Relaxed structures: AgAl

Films of AgAl with (11-20) faces were cut to different thicknesses. Each has the bulk's composition, and bare surfaces. The in-plane lattice was held at the bulk's, and all atoms relaxed.

The (11-20) surface of AgAl (P-6m2), 6.0 Å film, relaxed in PBE (Quantum ESPRESSO):
8
Lattice="4.4055 0 0 0 5.1621 0 0 0 17.4671" pbc="T T F"
Ag 2.203 0.983 6.646
Al 0 2.458 6.82
Al 0 5.048 7.728
Ag 2.203 3.557 7.863
Ag 2.203 0.976 9.604
Al 0 2.467 9.739
Al 0 5.039 10.647
Ag 2.203 3.564 10.821

The (11-20) surface of AgAl (P-6m2), 10.4 Å film, relaxed in PBE (Quantum ESPRESSO):
14
Lattice="4.4055 0 0 0 5.1621 0 0 0 21.9341" pbc="T T F"
Ag 2.203 0.979 6.648
Al 0 2.474 6.704
Ag 2.203 3.529 7.933
Al 0 5.085 7.871
Ag 2.203 0.871 9.517
Al 0 2.561 9.528
Ag 2.203 3.452 10.967
Al 0 5.126 10.967
Ag 2.203 0.871 12.417
Al 0 2.561 12.406
Ag 2.203 3.529 14.001
Al 0 5.085 14.063
Al 0 2.474 15.23
Ag 2.203 0.979 15.286
